Relaxed structures: Ti4CN3

One point defect at a time was put into Ti4CN3: C vacancy; N vacancy (site 2 of 2). The perfect cell has 32 atoms. Its lattice was held, and the atoms relaxed.

A neutral C vacancy in Ti4CN3 (P-3m1), 32-atom cell, relaxed in PBEsol (Quantum ESPRESSO):
{"group": "P-3m1", "cell": {"a": 5.925, "c": 10.104}, "sites": [["C", "3f", 0, 0.5, 0.5], ["N", "1a", 0, 0, 0], ["N", "2d", "1/3", "2/3", 0.25], ["N", "3e", 0, 0.5, 0], ["N", "6i", 0.1653, 0.3307, 0.7534], ["Ti", "2d", "1/3", "2/3", 0.6173], ["Ti", "2d", "1/3", "2/3", 0.8825], ["Ti", "6i", 0.1661, 0.3321, 0.1167], ["Ti", "6i", 0.1706, 0.3412, 0.3768]]}

A neutral N vacancy (site 2 of 2) in Ti4CN3 (P-3m1), 32-atom cell, relaxed in PBEsol (Quantum ESPRESSO):
{"group": "P3m1", "cell": {"a": 5.925, "c": 10.104}, "sites": [["C", "1c", "2/3", "1/3", 0.5008], ["C", "3d", 0.1666, 0.3333, 0.4988], ["N", "1b", "1/3", "2/3", 0.7545], ["N", "1c", "2/3", "1/3", 0.9973], ["N", "3d", 0.1664, 0.3328, 0.002], ["N", "3d", 0.3326, 0.1663, 0.7541], ["N", "3d", 0.5016, 0.0033, 0.2466], ["Ti", "1a", 0, 0, 0.6175], ["Ti", "1a", 0, 0, 0.8843], ["Ti", "1b", "1/3", "2/3", 0.1172], ["Ti", "1b", "1/3", "2/3", 0.3813], ["Ti", "3d", 0.0006, 0.5003, 0.6203], ["Ti", "3d", 0.3442, 0.1721, 0.3821], ["Ti", "3d", 0.3484, 0.1742, 0.1139], ["Ti", "3d", 0.5, 0.0001, 0.8825]]}
